Relaxed structures: Ti3Si2

One point defect at a time was put into Ti3Si2: Ti vacancy (6-fold site); O interstitial; N interstitial. The perfect cell has 30 atoms. Its lattice was held, and the atoms relaxed.

Ti3Si2 (P4/mbm), relaxed in r2SCAN+D3(BJ)-ATM:
{"group": "P4/mbm", "cell": {"a": 6.651, "c": 3.38}, "sites": [["Si", "4g", 0.1267, 0.3733, 0], ["Ti", "2a", 0, 0, 0], ["Ti", "4h", 0.1723, 0.6723, 0.5]]}

A neutral Ti vacancy (6-fold site) in Ti3Si2 (P4/mbm), 30-atom cell, relaxed in r2SCAN:
{"group": "Amm2", "cell": {"a": 10.193, "b": 9.436, "c": 9.436}, "sites": [["Si", "2b", 0.5, 0, 0.1265], ["Si", "2b", 0.5, 0, 0.8732], ["Si", "4c", 0.1554, 0, 0.8651], ["Si", "4c", 0.169, 0, 0.1236], ["Si", "4e", 0.5, 0.1269, 0.502], ["Si", "8f", 0.1628, 0.1257, 0.5038], ["Ti", "2a", 0, 0, 0.3229], ["Ti", "4c", 0.3321, 0, 0.3296], ["Ti", "4c", 0.3326, 0, 0.673], ["Ti", "4d", 0, 0.1713, 0.0027], ["Ti", "4e", 0.5, 0.25, 0.2504], ["Ti", "8f", 0.1678, 0.2477, 0.251], ["Ti", "8f", 0.3315, 0.1726, 0.9984]]}

A neutral Ti vacancy (6-fold site) in Ti3Si2 (P4/mbm), 30-atom cell, relaxed in PBEsol:
{"group": "Amm2", "cell": {"a": 10.086, "b": 9.393, "c": 9.393}, "sites": [["Si", "2b", 0.5, 0, 0.127], ["Si", "2b", 0.5, 0, 0.8729], ["Si", "4c", 0.1529, 0, 0.8629], ["Si", "4c", 0.1693, 0, 0.1234], ["Si", "4e", 0.5, 0.1274, 0.5019], ["Si", "8f", 0.1621, 0.1259, 0.5047], ["Ti", "2a", 0, 0, 0.3222], ["Ti", "4c", 0.3317, 0, 0.3299], ["Ti", "4c", 0.3326, 0, 0.6733], ["Ti", "4d", 0, 0.1713, 0.003], ["Ti", "4e", 0.5, 0.2499, 0.2503], ["Ti", "8f", 0.1671, 0.2471, 0.2515], ["Ti", "8f", 0.3311, 0.1727, 0.9979]]}

A neutral Ti vacancy (6-fold site) in Ti3Si2 (P4/mbm), 30-atom cell, relaxed in r2SCAN+D3(BJ)-ATM:
{"group": "Amm2", "cell": {"a": 10.141, "b": 9.405, "c": 9.405}, "sites": [["Si", "2b", 0.5, 0, 0.1264], ["Si", "2b", 0.5, 0, 0.8732], ["Si", "4c", 0.1544, 0, 0.8645], ["Si", "4c", 0.1691, 0, 0.1233], ["Si", "4e", 0.5, 0.1269, 0.502], ["Si", "8f", 0.1623, 0.1255, 0.5042], ["Ti", "2a", 0, 0, 0.3226], ["Ti", "4c", 0.332, 0, 0.3297], ["Ti", "4c", 0.3324, 0, 0.6732], ["Ti", "4d", 0, 0.1714, 0.0028], ["Ti", "4e", 0.5, 0.2499, 0.2504], ["Ti", "8f", 0.1675, 0.2476, 0.2511], ["Ti", "8f", 0.3313, 0.1727, 0.9982]]}

A neutral O interstitial in Ti3Si2 (P4/mbm), 30-atom cell, relaxed in r2SCAN:
{"group": "P4/m", "cell": {"a": 6.672, "c": 10.193}, "sites": [["O", "1a", 0, 0, 0], ["Si", "4k", 0.1266, 0.627, 0.5], ["Si", "8l", 0.1313, 0.6207, 0.1706], ["Ti", "1b", 0, 0, 0.5], ["Ti", "1d", 0.5, 0.5, 0.5], ["Ti", "2g", 0, 0, 0.1872], ["Ti", "2h", 0.5, 0.5, 0.1625], ["Ti", "4j", 0.1662, 0.32, 0], ["Ti", "8l", 0.172, 0.3281, 0.3344]]}

A neutral O interstitial in Ti3Si2 (P4/mbm), 30-atom cell, relaxed in PBEsol:
{"group": "P4/m", "cell": {"a": 6.642, "c": 10.086}, "sites": [["O", "1a", 0, 0, 0], ["Si", "4k", 0.127, 0.6277, 0.5], ["Si", "8l", 0.1319, 0.6212, 0.1706], ["Ti", "1b", 0, 0, 0.5], ["Ti", "1d", 0.5, 0.5, 0.5], ["Ti", "2g", 0, 0, 0.1885], ["Ti", "2h", 0.5, 0.5, 0.1624], ["Ti", "4j", 0.165, 0.3183, 0], ["Ti", "8l", 0.172, 0.3283, 0.3344]]}

A neutral O interstitial in Ti3Si2 (P4/mbm), 30-atom cell, relaxed in r2SCAN+D3(BJ)-ATM:
{"group": "P4/m", "cell": {"a": 6.651, "c": 10.141}, "sites": [["O", "1a", 0, 0, 0], ["Si", "4k", 0.1265, 0.627, 0.5], ["Si", "8l", 0.1313, 0.6207, 0.1706], ["Ti", "1b", 0, 0, 0.5], ["Ti", "1d", 0.5, 0.5, 0.5], ["Ti", "2g", 0, 0, 0.1879], ["Ti", "2h", 0.5, 0.5, 0.1625], ["Ti", "4j", 0.166, 0.3196, 0], ["Ti", "8l", 0.1722, 0.3281, 0.3344]]}

A neutral N interstitial in Ti3Si2 (P4/mbm), 30-atom cell, relaxed in r2SCAN:
{"group": "P4/m", "cell": {"a": 6.672, "c": 10.193}, "sites": [["N", "1a", 0, 0, 0], ["Si", "4k", 0.1263, 0.6271, 0.5], ["Si", "8l", 0.1312, 0.6202, 0.171], ["Ti", "1b", 0, 0, 0.5], ["Ti", "1d", 0.5, 0.5, 0.5], ["Ti", "2g", 0, 0, 0.1876], ["Ti", "2h", 0.5, 0.5, 0.1641], ["Ti", "4j", 0.1608, 0.3118, 0], ["Ti", "8l", 0.1726, 0.3283, 0.3345]]}

A neutral N interstitial in Ti3Si2 (P4/mbm), 30-atom cell, relaxed in PBEsol:
{"group": "P4/m", "cell": {"a": 6.642, "c": 10.086}, "sites": [["N", "1a", 0, 0, 0], ["Si", "4k", 0.1266, 0.6278, 0.5], ["Si", "8l", 0.1319, 0.6207, 0.1709], ["Ti", "1b", 0, 0, 0.5], ["Ti", "1d", 0.5, 0.5, 0.5], ["Ti", "2g", 0, 0, 0.1894], ["Ti", "2h", 0.5, 0.5, 0.1636], ["Ti", "4j", 0.1594, 0.3099, 0], ["Ti", "8l", 0.1726, 0.3285, 0.3345]]}

A neutral N interstitial in Ti3Si2 (P4/mbm), 30-atom cell, relaxed in r2SCAN+D3(BJ)-ATM:
{"group": "P4/m", "cell": {"a": 6.651, "c": 10.141}, "sites": [["N", "1a", 0, 0, 0], ["Si", "4k", 0.1262, 0.6272, 0.5], ["Si", "8l", 0.1312, 0.6202, 0.1709], ["Ti", "1b", 0, 0, 0.5], ["Ti", "1d", 0.5, 0.5, 0.5], ["Ti", "2g", 0, 0, 0.1883], ["Ti", "2h", 0.5, 0.5, 0.1639], ["Ti", "4j", 0.1609, 0.3118, 0], ["Ti", "8l", 0.1727, 0.3283, 0.3345]]}
